PtV2P2Br2 (C2/m)

The starting structure is that of NiV2Se4 (C2/m), with Se replaced by equal parts of P and Br and Ni replaced by Pt in one ordered arrangement.

Method
Structure relaxed by PBE in the program VASP. Relaxed separately: the machine-learned potential SevenNet-l3i5.

Computing times, on virtual CPUs of a shared server
Method | k-points | One run
PBE (VASP) | 12×7×12 | 2.8 min on 6 CPUs
SevenNet-l3i5 | n/a | under 1 s on 1 CPU
One run is the wall time to compute the 7-atom cell from scratch, at fixed geometry with those k-points, plus any analysis of its bands, orbitals and charges, which differs between methods.

The density of states is a broadened average over interpolated bands, and can be 20% or more from the value at the Fermi level itself. The formation energy's elemental references include the Br2 molecule and orthorhombic P.

Structure
The crystal is monoclinic (C2/m). Its primitive cell in POSCAR format:
PtV2P2Br2
1.0
0 3.4744 0
-1.5587 0 6.0418
6.3476 -1.7372 -0.0007
P V Br Pt
2 2 2 1
Direct
0.6261 0.9914 0.2523
0.3739 0.0086 0.7477
0.7637 0.8108 0.5273
0.2363 0.1892 0.4727
0.8569 0.4657 0.7139
0.1431 0.5343 0.2861
0 0 0

Properties
Property | PBE | SevenNet-l3i5
Formation energy (eV/atom) | −0.608 | −0.624
Volume per atom (Å³) | 19.03 | 19.59
Bulk modulus (GPa) | n/a | 84
Density of states at E_F (states/eV per atom) | 0.53 | n/a
Highest phonon at Γ (cm⁻¹) | n/a | 468

It has no band gap in PBE, and the states at the Fermi level are mainly V d.

Stability
At 0 K, local-orbital PBE in the program CP2K finds no imaginary vibration at the zone centre, though SevenNet-l3i5 finds it unstable, with imaginary vibration in a supercell of 14 atoms (down to 58i cm⁻¹).